Relaxed structures from a DFT study of Bi on B's site in BN (P63/mmc)

They can include metastable forms and reference structures, such as a clean host or a free molecule. Learned potentials proposed many of the starting structures, and made any amorphous part.

A periodic cell (B47BiN48), relaxed in DD-RSH-CAM:
96
Lattice="3.7508 -6.4965 6.5286 -7.5016 0 6.5286 -5.001 -8.662 0" pbc="T T T"
Bi -4.973 -7.216 0.731
B -1.252 -5.056 1.697
N -1.249 -3.611 1.696
B 0.001 -2.885 1.68
N -2.5 -5.78 1.808
N -3.744 -3.572 1.811
B -2.5 -2.888 1.76
N -2.529 -1.468 1.787
N 0.005 -1.443 1.78
B -3.686 -9.438 1.874
B -2.421 -7.248 1.894
B -3.744 -4.993 1.908
B -1.298 -0.758 1.872
N -6.409 -8.02 1.954
N -3.585 -8.038 2.008
N -5.012 -5.599 1.995
N -2.497 -11.555 4.724
N 1.256 -5.055 4.713
B -3.752 -12.272 4.76
B -2.499 -10.107 4.84
B -8.754 -7.94 4.84
B 0.002 -5.776 4.83
B -5.001 -1.442 4.836
N -4.996 -11.553 4.876
B -7.5 -10.106 4.919
B -4.999 -10.107 4.912
N -8.754 -9.382 4.877
N -6.25 -9.386 4.933
N -3.747 -9.39 4.915
N -1.249 -9.387 4.86
B -6.249 -7.939 4.923
B -3.753 -7.94 4.923
B -1.25 -7.941 4.893
N -7.507 -7.218 4.909
N -2.496 -7.219 4.933
N 0.003 -7.218 4.854
B -7.504 -5.775 4.899
B -5.001 -5.779 4.931
B -2.499 -5.776 4.935
N -6.255 -5.051 4.927
N -3.748 -5.052 4.944
N -1.244 -5.054 4.905
B -6.253 -3.609 4.895
B -3.75 -3.609 4.933
B -1.248 -3.611 4.908
N -5.003 -2.883 4.904
N -2.498 -2.887 4.932
N -5.001 -7.219 4.96
N -6.252 -12.274 8.114
B -7.494 -11.554 8.09
N -7.487 -10.114 8.125
N -5 -10.104 8.142
B -6.243 -9.386 8.117
N -6.233 -7.943 8.107
N -3.759 -7.923 8.102
B -5.001 -7.209 8.071
B -2.507 -7.215 8.111
N -5.012 -5.77 8.052
N -2.518 -5.778 8.064
B -3.76 -5.059 8.053
B -1.282 -5.053 8.137
B -6.259 -5.05 8.097
N -6.251 -3.611 8.132
N -3.74 -3.623 8.062
B -4.984 -2.915 8.141
B -5 -11.549 8.172
B -8.725 -9.399 8.228
B -3.768 -9.355 8.177
N -1.263 -7.934 8.187
B -7.467 -7.22 8.173
N -7.501 -5.776 8.151
N -3.756 -12.268 8.286
N -9.959 -10.156 8.265
N -2.529 -10.051 8.301
B -1.259 -9.365 8.281
N -8.686 -7.953 8.289
B -0.02 -7.221 8.257
N -0.06 -5.778 8.262
B -3.825 -13.732 8.376
B -2.522 -11.476 8.404
N -8.753 -13.715 10.908
B -7.5 -14.438 11.089
B -8.753 -12.269 11.088
B -5.004 -5.776 11.081
N -6.258 -13.715 11.249
N -7.506 -11.552 11.233
N -5 -7.215 11.227
N -2.503 -7.214 11.241
B -6.251 -12.269 11.276
B -7.504 -10.105 11.337
B -6.253 -7.939 11.333
B -3.752 -7.943 11.27
N -5.006 -11.549 11.382
B -5.003 -10.105 11.377
N -6.253 -9.383 11.368
N -3.753 -9.38 11.379

A periodic cell (B47BiN48, charge -2), relaxed in DD-RSH-CAM:
96
Lattice="3.7508 -6.4965 6.5286 -7.5016 0 6.5286 -5.001 -8.662 0" pbc="T T T"
B -1.295 -0.71 1.111
B -3.77 -5.019 1.388
N -0.008 -1.428 1.354
B -3.726 -9.4 1.52
N -3.74 -3.579 1.508
B -2.494 -2.871 1.543
B -0.005 -2.867 1.515
N -2.501 -1.439 1.486
B -2.475 -7.239 1.627
N -2.508 -5.774 1.552
B -1.261 -5.057 1.597
N -1.248 -3.606 1.551
N -3.644 -8.015 1.718
Bi -5.227 -7.055 2.733
B -3.755 -12.277 4.883
N -5.008 -11.536 4.883
N -2.501 -11.543 4.887
B -2.498 -10.11 4.931
N -1.25 -9.378 4.896
B -1.245 -7.93 4.943
N 0.003 -7.213 4.894
B -4.967 -5.817 4.92
B 0.01 -5.755 4.891
N -1.253 -5.043 4.91
N 1.233 -5.034 4.912
B -6.246 -3.625 4.927
B -1.252 -3.601 4.915
N -4.998 -2.888 4.937
B -5.007 -1.441 4.945
B -7.503 -10.105 5.033
B -5.007 -10.108 5.033
N -8.75 -9.381 4.998
B -8.749 -7.934 5.022
B -7.493 -5.773 5.033
B -2.496 -5.76 5.029
N -6.247 -5.061 4.995
B -3.748 -3.616 4.998
N -2.502 -2.881 4.969
N -3.75 -9.385 5.054
N -7.501 -7.219 5.146
N -2.502 -7.215 5.067
N -3.729 -5.041 5.085
N -6.256 -9.397 5.155
B -3.745 -7.95 5.213
B -6.247 -7.954 5.255
N -4.997 -7.251 5.397
B 2.482 -5.789 5.418
N -2.74 -14.586 6.983
B -3.786 -13.765 7.56
N -1.265 -12.13 7.642
N -3.756 -12.277 7.729
B -2.502 -11.485 7.715
B -4.982 -11.568 8.002
N -2.52 -10.061 7.972
B 0.001 -7.216 8.044
N -0.009 -5.774 7.998
N -6.24 -12.279 8.115
N -9.977 -10.141 8.088
N -4.991 -10.117 8.131
B -3.756 -9.365 8.12
B -1.25 -9.371 8.057
N -8.715 -7.952 8.149
N -1.248 -7.933 8.15
B -1.245 -5.06 8.13
N -6.254 -3.605 8.144
B -4.988 -2.907 8.139
B -7.49 -11.563 8.176
N -7.488 -10.12 8.19
B -8.739 -9.398 8.155
B -6.238 -9.396 8.199
N -6.238 -7.949 8.241
N -3.75 -7.931 8.236
B -7.483 -7.224 8.196
B -2.496 -7.217 8.212
N -7.502 -5.777 8.193
N -2.496 -5.778 8.227
B -3.75 -5.064 8.234
B -6.254 -5.049 8.209
N -3.738 -3.624 8.195
B -4.998 -7.211 8.25
N -5.004 -5.772 8.251
N -6.249 -9.39 11.348
B -6.248 -12.27 11.438
N -7.495 -11.548 11.383
B -7.498 -10.109 11.376
B -4.995 -10.108 11.39
N -3.742 -9.397 11.39
B -6.232 -7.937 11.39
B -3.759 -7.942 11.42
N -4.994 -7.243 11.438
B -7.515 -14.423 11.492
N -8.739 -13.711 11.542
N -6.243 -13.71 11.463
B -8.747 -12.293 11.474
N -4.993 -11.551 11.453
N -2.499 -7.218 11.461

A periodic cell (B47BiN48, charge -3, net moment 1 μB), relaxed in DD-RSH-CAM:
96
Lattice="3.7508 -6.4965 6.5286 -7.5016 0 6.5286 -5.001 -8.662 0" pbc="T T T"
B -1.288 -0.725 1.147
B -3.765 -5.018 1.151
N -3.639 -8.004 1.252
N -2.487 -5.771 1.285
N 0.002 -1.454 1.286
B -1.255 -5.064 1.49
N -1.24 -3.615 1.53
B 0.008 -2.876 1.491
N -3.737 -3.609 1.553
B -2.492 -2.892 1.575
N -2.494 -1.455 1.55
Bi -5.037 -7.17 2.752
B -3.745 -12.275 4.923
N -5.015 -11.54 4.885
N 0.006 -7.22 4.936
B 0.017 -5.762 4.929
N -1.256 -5.049 4.935
B -1.251 -3.606 4.926
B -5.01 -1.439 4.923
N -2.521 -11.542 4.981
B -7.506 -10.103 5.014
B -5.01 -10.107 5.018
B -2.51 -10.123 4.975
N -8.754 -9.382 4.96
N -3.761 -9.384 5.042
N -1.249 -9.385 4.952
B -8.762 -7.93 4.976
B -1.243 -7.941 4.988
B -7.501 -5.775 5.022
N 1.236 -5.043 4.967
B -6.25 -3.615 4.964
B -3.749 -3.611 5.029
N -4.998 -2.891 4.96
N -2.504 -2.886 4.974
N -6.263 -9.397 5.129
B -6.257 -7.945 5.145
B -3.76 -7.935 5.078
N -7.511 -7.216 5.091
N -2.493 -7.214 5.096
B -2.494 -5.771 5.069
N -6.253 -5.047 5.096
B -4.995 -5.769 5.165
N -3.738 -5.042 5.161
N -5.017 -7.21 5.362
B -1.234 -12.266 5.471
B 2.505 -5.794 5.466
N -2.742 -14.593 7.056
N -1.236 -11.987 7.064
B -3.779 -13.768 7.605
B -2.47 -11.499 7.609
N -3.738 -12.28 7.705
B -11.214 -9.397 7.864
B -9.972 -7.245 7.865
B -4.96 -11.575 8.015
N -9.968 -10.14 8.052
N -2.495 -10.107 8.078
B -8.728 -9.399 8.114
B -1.238 -9.392 8.124
N -8.708 -7.955 8.058
B 0.011 -7.226 8.121
N 0.003 -5.781 8.07
N -6.24 -3.613 8.146
N -6.224 -12.285 8.15
B -7.476 -11.567 8.212
N -7.475 -10.123 8.196
N -4.977 -10.127 8.159
B -6.225 -9.401 8.21
B -3.732 -9.393 8.188
N -6.229 -7.954 8.248
N -1.24 -7.948 8.225
B -7.478 -7.231 8.157
N -7.493 -5.784 8.152
B -6.246 -5.055 8.216
B -1.234 -5.067 8.186
N -3.728 -3.624 8.231
B -4.978 -2.904 8.158
N -3.736 -7.948 8.284
B -4.985 -7.224 8.281
B -2.486 -7.226 8.272
N -4.992 -5.781 8.278
N -2.488 -5.783 8.279
B -3.74 -5.063 8.29
N -6.244 -9.39 11.347
N -6.246 -13.713 11.437
B -6.253 -12.267 11.435
N -4.984 -11.552 11.402
B -7.494 -10.125 11.422
B -4.994 -10.111 11.375
N -3.741 -9.398 11.383
B -6.228 -7.941 11.415
B -3.755 -7.942 11.421
N -2.497 -7.225 11.423
B -7.539 -14.416 11.512
N -7.473 -11.543 11.48
N -4.991 -7.247 11.475
N -8.736 -13.723 11.641

A periodic cell (B47BiN48, charge -4), relaxed in DD-RSH-CAM:
96
Lattice="3.7508 -6.4965 6.5286 -7.5016 0 6.5286 -5.001 -8.662 0" pbc="T T T"
B -3.771 -5.02 1.143
B -1.289 -0.72 1.143
N -3.643 -8 1.163
N -2.487 -5.77 1.26
N 0.002 -1.454 1.263
B -1.26 -5.064 1.481
N -1.24 -3.614 1.527
B 0.005 -2.871 1.483
N -3.735 -3.611 1.567
B -2.492 -2.892 1.585
N -2.492 -1.455 1.565
Bi -4.945 -7.24 2.873
B -3.788 -7.916 4.824
B -3.743 -12.275 4.924
N -5.015 -11.546 4.906
N -1.251 -9.386 4.94
N 0.013 -7.219 4.946
B 0.02 -5.763 4.94
B -1.248 -3.608 4.949
B -5.005 -1.441 4.926
N -2.518 -11.549 4.968
B -7.496 -10.102 5.031
B -4.995 -10.107 5.037
B -2.524 -10.123 4.98
N -8.751 -9.382 4.968
N -3.758 -9.4 5.05
B -8.763 -7.928 4.984
B -1.249 -7.935 4.995
B -7.506 -5.769 5.035
N -1.251 -5.049 4.958
N 1.238 -5.043 4.959
B -6.253 -3.614 4.976
B -3.747 -3.619 5.044
N -4.999 -2.892 4.971
N -2.504 -2.887 4.992
N -6.261 -9.395 5.149
N -7.523 -7.208 5.117
N -2.477 -7.21 5.094
B -2.488 -5.784 5.083
N -6.264 -5.037 5.128
B -6.257 -7.931 5.168
B -5.006 -5.776 5.187
N -3.738 -5.043 5.176
N -5.033 -7.2 5.401
B -1.237 -12.264 5.462
B 2.503 -5.794 5.462
N -2.761 -14.604 7.039
N -1.233 -11.959 7.037
B -3.767 -13.769 7.621
B -2.46 -11.508 7.623
N -3.735 -12.282 7.712
B -11.214 -9.384 7.834
B -9.981 -7.251 7.834
B -4.957 -11.575 8.015
N -9.973 -10.139 8.054
N -2.493 -10.11 8.1
B -8.737 -9.394 8.118
B -1.237 -9.395 8.137
N -8.709 -7.951 8.061
B 0.014 -7.226 8.134
N 0.004 -5.78 8.089
N -6.243 -3.61 8.145
N -6.225 -12.284 8.151
B -7.478 -11.564 8.214
N -7.482 -10.121 8.199
N -4.978 -10.125 8.159
B -6.229 -9.402 8.207
B -3.731 -9.394 8.184
N -6.228 -7.955 8.247
N -1.236 -7.95 8.236
B -7.478 -7.231 8.158
N -7.497 -5.783 8.152
B -6.25 -5.053 8.214
B -1.234 -5.066 8.192
N -3.729 -3.624 8.235
B -4.98 -2.903 8.163
N -3.736 -7.948 8.281
B -4.984 -7.222 8.264
B -2.486 -7.229 8.265
N -4.995 -5.777 8.276
N -2.488 -5.785 8.277
B -3.74 -5.064 8.285
N -6.245 -9.387 11.342
N -6.247 -13.711 11.425
B -6.257 -12.265 11.422
N -4.99 -11.548 11.395
B -7.501 -10.121 11.411
B -4.997 -10.108 11.368
N -3.743 -9.395 11.381
B -6.228 -7.938 11.415
B -3.753 -7.941 11.414
N -2.494 -7.228 11.416
B -7.537 -14.418 11.515
N -7.476 -11.541 11.459
N -4.988 -7.247 11.465
N -8.736 -13.727 11.636

A periodic cell (B47BiN48, charge -1, net moment 1 μB), relaxed in HSE06:
96
Lattice="3.7508 -6.4965 6.5286 -7.5016 0 6.5286 -5.001 -8.662 0" pbc="T T T"
B -1.299 -0.733 1.079
N -0.01 -1.443 1.294
N -3.637 -8.029 1.391
B -3.759 -5.014 1.427
B -2.467 -7.242 1.494
N -2.506 -5.776 1.536
N -3.742 -3.575 1.521
B -2.494 -2.871 1.542
B -0.006 -2.875 1.509
N -2.501 -1.437 1.47
B -1.26 -5.055 1.608
N -1.25 -3.607 1.564
Bi -5.166 -7.254 2.586
B -3.753 -12.275 4.89
N -5.008 -11.536 4.871
N -2.5 -11.541 4.893
B -2.498 -10.106 4.922
N -8.75 -9.382 4.949
N -1.249 -9.379 4.891
N 0.003 -7.215 4.908
B 0.01 -5.76 4.904
N -1.257 -5.048 4.897
N 1.236 -5.036 4.947
B -6.248 -3.615 4.927
B -1.252 -3.604 4.897
N -4.999 -2.891 4.925
N -2.504 -2.884 4.933
B -5.006 -1.441 4.914
B -7.505 -10.104 4.988
B -5.005 -10.105 5.007
N -3.754 -9.373 5.023
B -8.753 -7.938 4.978
B -1.242 -7.935 4.951
B -7.502 -5.777 5.028
B -2.495 -5.769 5.035
N -6.242 -5.063 5.043
B -3.752 -3.609 4.979
N -6.254 -9.384 5.107
N -7.5 -7.219 5.11
N -2.497 -7.215 5.085
N -3.748 -5.051 5.099
B -6.257 -7.945 5.25
B -3.743 -7.938 5.202
B -4.993 -5.778 5.199
N -5.002 -7.226 5.41
B 2.496 -5.777 5.42
N -2.71 -14.551 7.049
B -3.805 -13.746 7.589
N -3.76 -12.276 7.799
N -1.271 -12.126 7.783
B -2.516 -11.483 7.81
B -11.21 -9.427 7.88
B -4.991 -11.558 8.047
N -9.971 -10.15 8.026
N -2.523 -10.055 8.012
B -0.003 -7.213 8.047
N -0.014 -5.77 8.004
N -6.245 -12.273 8.145
B -8.737 -9.397 8.117
B -1.252 -9.366 8.081
N -8.713 -7.95 8.107
B -4.987 -2.912 8.139
B -7.493 -11.557 8.198
N -7.49 -10.114 8.197
N -4.995 -10.11 8.166
B -6.242 -9.39 8.227
B -3.76 -9.358 8.156
N -1.248 -7.929 8.173
B -7.483 -7.221 8.21
B -2.497 -7.212 8.245
N -7.504 -5.775 8.213
B -1.251 -5.053 8.157
B -6.258 -5.045 8.244
N -6.255 -3.604 8.156
N -3.739 -3.623 8.222
N -6.239 -7.944 8.273
N -3.752 -7.924 8.272
B -5 -7.205 8.297
N -5.006 -5.766 8.292
N -2.497 -5.774 8.262
B -3.749 -5.059 8.28
N -6.246 -9.389 11.346
N -6.242 -13.713 11.425
B -6.248 -12.273 11.409
N -4.991 -11.554 11.424
N -7.494 -11.548 11.373
B -7.497 -10.109 11.368
B -4.995 -10.109 11.375
N -3.741 -9.396 11.372
B -6.233 -7.937 11.405
B -3.756 -7.94 11.419
N -2.496 -7.219 11.442
B -7.514 -14.424 11.479
N -8.739 -13.707 11.545
B -8.747 -12.288 11.462
N -4.994 -7.238 11.477

A periodic cell (B47BiN48, charge -1, net moment 1 μB), relaxed in DD-RSH-CAM:
96
Lattice="3.7508 -6.4965 6.5286 -7.5016 0 6.5286 -5.001 -8.662 0" pbc="T T T"
B -1.301 -0.739 1.085
N -0.007 -1.442 1.309
N -3.623 -8.035 1.427
B -3.758 -5.007 1.415
B -2.458 -7.243 1.503
N -2.506 -5.776 1.526
N -3.743 -3.572 1.512
B -2.496 -2.872 1.527
B -0.006 -2.876 1.506
B -1.26 -5.056 1.595
N -1.251 -3.607 1.554
Bi -5.156 -7.22 2.569
B -3.755 -12.274 4.914
N -5.01 -11.535 4.893
N -2.5 -11.544 4.913
B -2.498 -10.109 4.934
N -1.249 -9.381 4.901
N 0.003 -7.215 4.915
B 0.008 -5.76 4.917
N -1.259 -5.047 4.91
B -6.248 -3.615 4.946
B -1.253 -3.603 4.914
N -5 -2.889 4.945
N -2.504 -2.882 4.948
B -5.007 -1.439 4.935
B -7.506 -10.102 4.998
B -5.004 -10.104 5.013
N -8.751 -9.381 4.966
N -3.753 -9.373 5.025
B -8.751 -7.937 4.991
B -1.241 -7.937 4.953
B -7.5 -5.777 5.035
B -2.496 -5.77 5.03
N -6.241 -5.063 5.049
N 1.232 -5.034 4.97
B -3.752 -3.607 4.991
N -6.254 -9.384 5.103
N -7.496 -7.218 5.107
N -2.498 -7.216 5.072
N -3.746 -5.049 5.096
B -6.255 -7.946 5.234
B -3.743 -7.938 5.189
B -4.99 -5.776 5.185
N -5 -7.225 5.378
B 2.491 -5.781 5.436
N -2.709 -14.552 7.069
B -3.811 -13.745 7.582
N -3.759 -12.273 7.797
N -1.269 -12.114 7.762
B -2.515 -11.477 7.8
B -11.205 -9.431 7.905
B -4.992 -11.559 8.035
N -9.967 -10.155 8.035
N -2.525 -10.053 8.002
N 1.242 -7.938 7.977
B -0.009 -7.214 8.022
N -0.02 -5.771 7.977
N -6.245 -12.276 8.13
N -4.994 -10.11 8.149
B -8.734 -9.4 8.117
B -3.761 -9.356 8.139
B -1.254 -9.363 8.066
N -8.708 -7.953 8.106
N -1.254 -7.927 8.146
B -1.255 -5.055 8.132
N -6.256 -3.606 8.147
B -4.986 -2.915 8.133
B -7.491 -11.558 8.184
N -7.488 -10.116 8.186
B -6.24 -9.392 8.209
N -6.24 -7.946 8.25
N -3.755 -7.923 8.246
B -7.481 -7.22 8.195
B -2.501 -7.21 8.217
N -7.503 -5.774 8.197
N -2.502 -5.773 8.235
B -6.257 -5.047 8.225
N -3.738 -3.623 8.207
B -5.002 -7.207 8.27
N -5.006 -5.769 8.264
B -3.752 -5.058 8.255
N -6.242 -13.715 11.447
B -6.249 -12.275 11.429
N -4.991 -11.556 11.441
N -7.493 -11.549 11.393
B -7.496 -10.11 11.384
B -4.993 -10.111 11.396
N -6.245 -9.392 11.363
N -3.741 -9.397 11.396
B -6.234 -7.94 11.42
B -3.757 -7.941 11.442
B -7.516 -14.423 11.499
B -8.745 -12.291 11.484
N -4.995 -7.243 11.499
N -2.498 -7.218 11.462
N -8.741 -13.709 11.566

A periodic cell (B47BiN48, charge -2), relaxed in r2SCAN+rVV10:
96
Lattice="3.7508 -6.4965 6.5286 -7.5016 0 6.5286 -5.001 -8.662 0" pbc="T T T"
B -1.293 -0.702 1.09
N -0.01 -1.425 1.325
B -3.773 -5.031 1.384
B -3.734 -9.398 1.515
N -3.742 -3.583 1.509
B -0.004 -2.864 1.508
N -2.496 -1.433 1.504
N -2.512 -5.775 1.573
B -1.263 -5.055 1.615
N -1.247 -3.605 1.553
B -2.492 -2.87 1.552
B -2.483 -7.236 1.654
N -3.654 -8.015 1.756
Bi -5.295 -7.04 2.765
B -3.755 -12.274 4.811
N -5.009 -11.531 4.828
N -2.5 -11.542 4.819
B 0.011 -5.756 4.847
N 1.236 -5.033 4.837
B -2.498 -10.109 4.898
N -1.249 -9.379 4.867
B -1.244 -7.932 4.934
N 0.003 -7.213 4.864
N -1.252 -5.044 4.885
B -6.248 -3.624 4.934
B -1.251 -3.601 4.886
N -4.998 -2.891 4.93
B -5.005 -1.443 4.932
B -7.503 -10.104 5.048
B -5.006 -10.108 5.031
N -8.75 -9.381 5.005
B -8.749 -7.935 5.04
B -4.969 -5.811 4.982
B -2.494 -5.76 5.046
N -6.248 -5.058 5.05
B -3.746 -3.614 5.005
N -2.499 -2.88 4.964
N -3.748 -9.385 5.056
N -2.498 -7.215 5.091
B -7.495 -5.772 5.073
N -3.727 -5.039 5.12
N -6.254 -9.399 5.199
B -3.74 -7.951 5.24
N -7.503 -7.219 5.204
B -6.248 -7.954 5.314
B 2.482 -5.791 5.349
N -4.993 -7.25 5.442
N 2.249 -5.93 6.924
B -3.781 -13.767 7.538
N -1.262 -12.15 7.601
N -3.759 -12.275 7.687
B -2.499 -11.49 7.681
B -4.98 -11.567 7.999
N -2.514 -10.066 7.973
N 0.001 -5.773 8.016
N -6.237 -12.279 8.127
N -9.978 -10.135 8.073
B -3.751 -9.37 8.149
B -1.247 -9.373 8.072
B 0.006 -7.215 8.075
B -4.989 -2.904 8.14
B -7.488 -11.562 8.192
N -7.487 -10.119 8.207
N -4.988 -10.119 8.155
B -8.739 -9.396 8.163
B -6.237 -9.396 8.231
N -8.719 -7.952 8.168
N -1.244 -7.934 8.195
B -7.485 -7.223 8.229
N -7.504 -5.777 8.225
B -1.237 -5.059 8.156
B -6.254 -5.047 8.242
N -6.254 -3.603 8.151
N -3.738 -3.622 8.211
N -6.237 -7.95 8.283
N -3.745 -7.934 8.29
B -4.995 -7.211 8.306
B -2.491 -7.217 8.265
N -5.002 -5.771 8.298
N -2.491 -5.777 8.274
B -3.747 -5.061 8.276
N -7.493 -11.549 11.331
B -7.498 -10.11 11.332
N -6.248 -9.392 11.307
B -6.234 -7.938 11.34
N -6.242 -13.713 11.446
B -8.748 -12.293 11.411
B -6.248 -12.272 11.412
B -4.994 -10.111 11.364
N -3.742 -9.397 11.363
B -3.757 -7.942 11.374
N -4.993 -7.243 11.368
N -2.496 -7.219 11.433
B -7.516 -14.425 11.452
N -8.742 -13.712 11.479
N -4.992 -11.554 11.451

A periodic cell (B47BiN48, charge -1, atomic moments summing to 0.7 μB), relaxed in r2SCAN+rVV10:
96
Lattice="3.7508 -6.4965 6.5286 -7.5016 0 6.5286 -5.001 -8.662 0" pbc="T T T"
Bi -4.703 -7.161 0.635
N -6.356 -8.021 1.644
B -1.257 -5.062 1.831
N -1.248 -3.61 1.792
B -2.499 -2.885 1.849
B 0.005 -2.873 1.775
N -2.521 -1.46 1.805
B -1.271 -0.744 1.83
N -3.744 -3.578 1.915
N 0.018 -1.433 1.944
N -2.491 -5.785 2.09
N -4.999 -5.652 2.138
B -3.752 -5.003 2.116
B -3.691 -9.399 2.161
B -2.435 -7.264 2.253
N -3.523 -8.082 2.781
B -3.743 -7.949 4.417
N -2.505 -11.555 4.726
N 1.254 -5.056 4.746
B -3.755 -12.271 4.801
B -2.517 -10.106 4.847
N -8.758 -9.38 4.84
B -8.755 -7.936 4.783
N -5.012 -7.214 4.808
B -5.003 -1.444 4.8
N -4.998 -11.556 4.949
B -7.499 -10.1 4.916
B -4.993 -10.102 4.923
N -6.255 -9.381 4.902
N -3.755 -9.405 4.884
N -1.253 -9.384 4.867
B -6.24 -7.927 4.862
B -1.26 -7.93 4.933
N -7.514 -7.215 4.883
N -2.486 -7.207 4.9
N 0.01 -7.216 4.944
B -7.507 -5.774 4.895
B -5.006 -5.794 4.89
B 0.003 -5.773 4.912
B -6.256 -3.612 4.923
N -5.006 -2.882 4.92
B -2.497 -5.785 4.975
N -3.751 -5.05 4.964
N -6.262 -5.049 4.961
N -1.24 -5.05 5.011
B -3.752 -3.612 4.967
B -1.246 -3.609 4.989
N -2.501 -2.884 4.978
B -7.504 -11.547 8.047
B -5.009 -7.213 8.013
N -5.017 -5.769 8.005
N -2.517 -5.773 8.018
B -3.765 -5.049 7.999
N -3.758 -3.604 8.016
N -6.254 -12.268 8.067
B -4.991 -11.551 8.121
N -7.502 -10.104 8.087
N -5.005 -10.103 8.107
B -6.252 -9.382 8.075
B -3.76 -9.369 8.133
N -6.256 -7.938 8.058
N -3.762 -7.931 8.056
B -2.51 -7.217 8.055
B -1.269 -5.051 8.083
B -6.264 -5.047 8.097
B -5.004 -2.881 8.121
B -3.776 -13.729 8.196
N -3.743 -12.269 8.206
B -8.744 -9.386 8.235
N -1.262 -7.939 8.153
B -7.502 -7.218 8.164
B -0.012 -7.221 8.214
N -7.51 -5.773 8.188
N -0.036 -5.777 8.184
N -6.256 -3.604 8.161
N -9.992 -10.111 8.271
N -2.518 -10.075 8.289
B -1.255 -9.374 8.297
N -8.735 -7.941 8.322
B -2.493 -11.518 8.397
N -3.758 -5.061 10.883
B -7.5 -14.446 11.005
N -6.257 -13.714 11.145
B -8.766 -12.271 11.108
B -5.013 -5.777 11.09
B -6.255 -12.268 11.223
N -7.509 -11.55 11.201
B -3.752 -7.945 11.25
N -5.001 -7.216 11.238
N -2.502 -7.224 11.155
B -7.514 -10.103 11.344
N -5.013 -11.548 11.374
B -5.008 -10.104 11.397
N -6.256 -9.383 11.399
N -3.756 -9.379 11.401
B -6.253 -7.938 11.385
